Relaxed structures: Ti5Co6Cu

In Ti5Co6Cu, every Co atom was replaced by Ni, Mo or Ir. Each began in the structure of Ti5Co6Cu, and the atoms and the lattice relaxed within its symmetry.

Ti5Co6Cu (Immm), relaxed in r2SCAN+rVV10:
{"group": "Immm", "cell": {"a": 4.033, "b": 6.101, "c": 12.006}, "sites": [["Co", "4h", 0, 0.2746, 0.5], ["Co", "8l", 0, 0.237, 0.1699], ["Cu", "2d", 0, 0.5, 0], ["Ti", "2a", 0, 0, 0], ["Ti", "4i", 0, 0, 0.3514], ["Ti", "4j", 0, 0.5, 0.3256]]}

Ti5Co6Cu (Immm), relaxed in HSEsol:
{"group": "Immm", "cell": {"a": 3.969, "b": 6.166, "c": 11.76}, "sites": [["Co", "4h", 0, 0.2784, 0.5], ["Co", "8l", 0, 0.2332, 0.1707], ["Cu", "2d", 0, 0.5, 0], ["Ti", "2a", 0, 0, 0], ["Ti", "4i", 0, 0, 0.3537], ["Ti", "4j", 0, 0.5, 0.3242]]}

Ti5Ni6Cu (Immm), unstable to distortion according to a learned potential, relaxed in PBEsol:
{"group": "Immm", "cell": {"a": 4.15, "b": 5.98, "c": 12.367}, "sites": [["Cu", "2d", 0, 0.5, 0], ["Ni", "4h", 0, 0.2808, 0.5], ["Ni", "8l", 0, 0.2317, 0.1782], ["Ti", "2a", 0, 0, 0], ["Ti", "4i", 0, 0, 0.3507], ["Ti", "4j", 0, 0.5, 0.3284]]}

Ti5Ni6Cu (Immm), unstable to distortion according to a learned potential, relaxed in r2SCAN+rVV10:
{"group": "Immm", "cell": {"a": 4.151, "b": 6.025, "c": 12.352}, "sites": [["Cu", "2d", 0, 0.5, 0], ["Ni", "4h", 0, 0.2815, 0.5], ["Ni", "8l", 0, 0.2304, 0.178], ["Ti", "2a", 0, 0, 0], ["Ti", "4i", 0, 0, 0.3512], ["Ti", "4j", 0, 0.5, 0.3275]]}

Ti5Ni6Cu (Immm), unstable to distortion according to a learned potential, relaxed in HSE06:
{"group": "Immm", "cell": {"a": 4.173, "b": 6.077, "c": 12.341}, "sites": [["Cu", "2d", 0, 0.5, 0], ["Ni", "4h", 0, 0.2849, 0.5], ["Ni", "8l", 0, 0.2246, 0.1809], ["Ti", "2a", 0, 0, 0], ["Ti", "4i", 0, 0, 0.3496], ["Ti", "4j", 0, 0.5, 0.3279]]}

Ti5Mo6Cu (Immm), relaxed in PBEsol:
{"group": "Immm", "cell": {"a": 4.365, "b": 6.186, "c": 13.29}, "sites": [["Cu", "2d", 0, 0.5, 0], ["Mo", "4h", 0, 0.2494, 0.5], ["Mo", "8l", 0, 0.2514, 0.1639], ["Ti", "2a", 0, 0, 0], ["Ti", "4i", 0, 0, 0.337], ["Ti", "4j", 0, 0.5, 0.3331]]}

Ti5Mo6Cu (Immm), relaxed in r2SCAN+rVV10:
{"group": "Immm", "cell": {"a": 4.385, "b": 6.216, "c": 13.373}, "sites": [["Cu", "2d", 0, 0.5, 0], ["Mo", "4h", 0, 0.2477, 0.5], ["Mo", "8l", 0, 0.2523, 0.1632], ["Ti", "2a", 0, 0, 0], ["Ti", "4i", 0, 0, 0.3365], ["Ti", "4j", 0, 0.5, 0.3333]]}

Ti5Mo6Cu (Immm), relaxed in HSE06:
{"group": "Immm", "cell": {"a": 4.298, "b": 6.285, "c": 13.492}, "sites": [["Cu", "2d", 0, 0.5, 0], ["Mo", "4h", 0, 0.2505, 0.5], ["Mo", "8l", 0, 0.2522, 0.1625], ["Ti", "2a", 0, 0, 0], ["Ti", "4i", 0, 0, 0.3368], ["Ti", "4j", 0, 0.5, 0.3332]]}

Ti5Ir6Cu (Immm), relaxed in PBEsol:
{"group": "Immm", "cell": {"a": 4.095, "b": 6.834, "c": 12.275}, "sites": [["Cu", "2d", 0, 0.5, 0], ["Ir", "4h", 0, 0.2659, 0.5], ["Ir", "8l", 0, 0.2424, 0.1678], ["Ti", "2a", 0, 0, 0], ["Ti", "4i", 0, 0, 0.3495], ["Ti", "4j", 0, 0.5, 0.325]]}

Ti5Ir6Cu (Immm), relaxed in r2SCAN+rVV10:
{"group": "Immm", "cell": {"a": 4.117, "b": 6.833, "c": 12.324}, "sites": [["Cu", "2d", 0, 0.5, 0], ["Ir", "4h", 0, 0.2687, 0.5], ["Ir", "8l", 0, 0.2403, 0.1683], ["Ti", "2a", 0, 0, 0], ["Ti", "4i", 0, 0, 0.3512], ["Ti", "4j", 0, 0.5, 0.3237]]}

Ti5Ir6Cu (Immm), relaxed in HSEsol:
{"group": "Immm", "cell": {"a": 4.11, "b": 6.767, "c": 12.232}, "sites": [["Cu", "2d", 0, 0.5, 0], ["Ir", "4h", 0, 0.2735, 0.5], ["Ir", "8l", 0, 0.236, 0.1692], ["Ti", "2a", 0, 0, 0], ["Ti", "4i", 0, 0, 0.3533], ["Ti", "4j", 0, 0.5, 0.3223]]}

Ti5Ir6Cu (Immm), relaxed in HSE06:
{"group": "Immm", "cell": {"a": 4.142, "b": 6.809, "c": 12.32}, "sites": [["Cu", "2d", 0, 0.5, 0], ["Ir", "4h", 0, 0.2741, 0.5], ["Ir", "8l", 0, 0.2354, 0.1694], ["Ti", "2a", 0, 0, 0], ["Ti", "4i", 0, 0, 0.3533], ["Ti", "4j", 0, 0.5, 0.3222]]}

Ti5Ir6Cu (Immm), held on the lattice of Ti5Co6Cu, relaxed in r2SCAN:
{"group": "Immm", "cell": {"a": 4.045, "b": 6.117, "c": 12.041}, "sites": [["Cu", "2d", 0, 0.5, 0], ["Ir", "4h", 0, 0.2471, 0.5], ["Ir", "8l", 0, 0.2521, 0.1679], ["Ti", "2a", 0, 0, 0], ["Ti", "4i", 0, 0, 0.3379], ["Ti", "4j", 0, 0.5, 0.336]]}

Ti5Ir6Cu (Immm), held on the lattice of Ti5Co6Cu, relaxed in PBEsol:
{"group": "Immm", "cell": {"a": 4.043, "b": 6.018, "c": 12.05}, "sites": [["Cu", "2d", 0, 0.5, 0], ["Ir", "4h", 0, 0.2457, 0.5], ["Ir", "8l", 0, 0.2527, 0.168], ["Ti", "2a", 0, 0, 0], ["Ti", "4i", 0, 0, 0.337], ["Ti", "4j", 0, 0.5, 0.3372]]}

Ti5Ir6Cu (Immm), held on the lattice of Ti5Co6Cu, relaxed in r2SCAN+rVV10:
{"group": "Immm", "cell": {"a": 4.032, "b": 6.101, "c": 12.005}, "sites": [["Cu", "2d", 0, 0.5, 0], ["Ir", "4h", 0, 0.2468, 0.5], ["Ir", "8l", 0, 0.2522, 0.1678], ["Ti", "2a", 0, 0, 0], ["Ti", "4i", 0, 0, 0.3378], ["Ti", "4j", 0, 0.5, 0.3361]]}

Ti5Ir6Cu (Immm), held on the lattice of Ti5Co6Cu, relaxed in HSE06:
{"group": "Immm", "cell": {"a": 4.008, "b": 6.218, "c": 11.879}, "sites": [["Cu", "2d", 0, 0.5, 0], ["Ir", "4h", 0, 0.2546, 0.5], ["Ir", "8l", 0, 0.2483, 0.1679], ["Ti", "2a", 0, 0, 0], ["Ti", "4i", 0, 0, 0.3417], ["Ti", "4j", 0, 0.5, 0.3319]]}
